Computed properties of Y4FeZn3 (P4/mmm)

Y4FeZn3 was built from Sc4FeZn3 (P4/mmm) by replacing Sc by Y.

Method
We optimised the atoms and lattice with plane-wave PBEsol, keeping the symmetry. For comparison we relaxed it with the machine-learned potential PET-OMat-S and r2SCAN.

Computing times, on virtual CPUs of a shared AMD EPYC server
Method | k-points | One run
PBEsol | 12×12×3 | 88 s on 4 CPUs
r2SCAN | 12×12×3 | 2.2 min on 1 CPU
HSEsol | 10×10×3 | 3.5 min on 16 CPUs
HSE06 | 10×10×3 | 3.9 min on 16 CPUs
PET-OMat-S | n/a | under 1 s on 1 CPU
One run is the wall time to compute the 8-atom cell from scratch, at fixed geometry with those k-points, plus any analysis of its bands, orbitals and charges, which differs between methods.

The density of states is a broadened average over interpolated bands, and can be 20% or more from the value at the Fermi level itself. Bulk Y4FeZn3 was computed with parallel spins. At its relaxed geometry under PBEsol, the lower of two antiparallel starts ends within 15 meV per magnetic atom, so the true order is left open.

Structure
Tetragonal, P4/mmm (No. 123), with a = 3.451 Å, c = 14.067 Å
Y 2g (0, 0, 0.1133), 2g (0, 0, 0.3722)
Fe 1c (1/2, 1/2, 0)
Zn 1d (1/2, 1/2, 1/2), 2h (1/2, 1/2, 0.2445)

Properties
Property | PBEsol | PET-OMat-S | r2SCAN
Formation energy (eV/atom) | −0.217 | −0.239 | −0.237
Spin moment per atom (μB) | 0.12 | n/a | 0.19
Volume per atom (Å³) | 20.94 | 22.06 | 22.31
Bulk modulus (GPa) | 66 | 49 | n/a
Density of states at E_F (states/eV per atom) | 1.13 | n/a | 1.00
Shear modulus (GPa) | 30 | 17 | n/a
Debye temperature from elasticity (K) | 270 | 206 | n/a
Highest phonon at Γ (cm⁻¹) | 170 | 157 | 161

It has no band gap in PBEsol, and the states at the Fermi level are mainly Y d and Fe d.

Stability
At 0 K, PBEsol finds no imaginary vibration at the zone centre, though r2SCAN finds it unstable, with imaginary vibration at the zone centre (down to 117i cm⁻¹).